Relaxed structures: HfZrAg

Films of HfZrAg with (110) faces were cut to different thicknesses. Each has the bulk's composition, and bare surfaces. The in-plane lattice was held at the bulk's, and all atoms relaxed.

The (110) surface of HfZrAg (P4/mmm), 4.5 Å film, relaxed in r2SCAN:
12
Lattice="11.9678 0 0 0 4.5751 0 0 0 15.2624" pbc="T T F"
Ag 5.984 0 6.154
Zr 2.175 0 6.602
Zr 9.792 0 6.602
Hf 4.317 2.288 6.665
Hf 7.651 2.288 6.665
Ag 0 2.288 6.775
Ag 0 0 8.487
Hf 4.317 0 8.598
Hf 7.651 0 8.598
Zr 2.175 2.288 8.66
Zr 9.792 2.288 8.66
Ag 5.984 2.288 9.108

The (110) surface of HfZrAg (P4/mmm), 4.5 Å film, relaxed in PBEsol:
12
Lattice="11.8677 0 0 0 4.5249 0 0 0 15.2624" pbc="T T F"
Ag 5.934 0 6.167
Zr 2.144 0 6.607
Zr 9.723 0 6.607
Hf 4.267 2.262 6.675
Hf 7.601 2.262 6.675
Ag 0 2.262 6.773
Ag 0 0 8.489
Hf 4.267 0 8.588
Hf 7.601 0 8.588
Zr 2.144 2.262 8.655
Zr 9.723 2.262 8.655
Ag 5.934 2.262 9.096

The (110) surface of HfZrAg (P4/mmm), 6.8 Å film, relaxed in r2SCAN:
18
Lattice="11.9678 0 0 0 4.5751 0 0 0 17.5249" pbc="T T F"
Zr 1.991 0 6.515
Zr 9.977 0 6.515
Ag 5.984 0 6.615
Ag 0 2.288 6.646
Hf 4.096 2.288 6.588
Hf 7.872 2.288 6.588
Ag 0 0 8.762
Hf 4.031 0 8.762
Hf 7.937 0 8.762
Zr 1.972 2.288 8.762
Ag 5.984 2.288 8.762
Zr 9.996 2.288 8.762
Ag 5.984 0 10.91
Ag 0 2.288 10.879
Hf 4.096 2.288 10.937
Hf 7.872 2.288 10.937
Zr 1.991 0 11.01
Zr 9.977 0 11.01

The (110) surface of HfZrAg (P4/mmm), 6.8 Å film, relaxed in PBEsol:
18
Lattice="11.8677 0 0 0 4.5249 0 0 0 17.5249" pbc="T T F"
Zr 1.963 0 6.543
Zr 9.905 0 6.543
Ag 5.934 0 6.634
Hf 4.052 2.262 6.6
Hf 7.816 2.262 6.6
Ag 0 2.262 6.655
Ag 0 0 8.762
Hf 3.995 0 8.762
Hf 7.872 0 8.762
Zr 1.948 2.262 8.762
Ag 5.934 2.262 8.762
Zr 9.92 2.262 8.762
Ag 5.934 0 10.891
Ag 0 2.262 10.87
Hf 4.052 2.262 10.925
Hf 7.816 2.262 10.925
Zr 1.963 0 10.982
Zr 9.905 0 10.982

The (110) surface of HfZrAg (P4/mmm), 9.0 Å film, relaxed in r2SCAN:
24
Lattice="11.9678 0 0 0 4.5751 0 0 0 19.7873" pbc="T T F"
Zr 1.996 0 6.501
Zr 9.972 0 6.501
Ag 5.984 0 6.626
Ag 0 2.288 6.599
Hf 4.117 2.288 6.6
Hf 7.85 2.288 6.6
Ag 0 0 8.706
Hf 4.018 0 8.734
Hf 7.95 0 8.734
Zr 1.977 2.288 8.714
Zr 9.991 2.288 8.714
Ag 5.984 2.288 8.809
Ag 5.984 0 10.978
Zr 1.977 0 11.073
Zr 9.991 0 11.073
Ag 0 2.288 11.081
Hf 4.018 2.288 11.053
Hf 7.95 2.288 11.053
Ag 0 0 13.188
Hf 4.117 0 13.187
Hf 7.85 0 13.187
Ag 5.984 2.288 13.161
Zr 1.996 2.288 13.286
Zr 9.972 2.288 13.286

The (110) surface of HfZrAg (P4/mmm), 9.0 Å film, relaxed in PBEsol:
24
Lattice="11.8677 0 0 0 4.5249 0 0 0 19.7873" pbc="T T F"
Zr 1.965 0 6.538
Zr 9.903 0 6.538
Ag 0 2.262 6.632
Hf 4.069 2.262 6.62
Hf 7.799 2.262 6.62
Ag 5.934 0 6.651
Ag 0 0 8.747
Hf 3.981 0 8.74
Hf 7.887 0 8.74
Zr 1.955 2.262 8.725
Zr 9.913 2.262 8.725
Ag 5.934 2.262 8.826
Ag 5.934 0 10.962
Ag 0 2.262 11.04
Hf 3.981 2.262 11.047
Hf 7.887 2.262 11.047
Zr 1.955 0 11.063
Zr 9.913 0 11.063
Ag 5.934 2.262 13.136
Ag 0 0 13.156
Hf 4.069 0 13.168
Hf 7.799 0 13.168
Zr 1.965 2.262 13.249
Zr 9.903 2.262 13.249
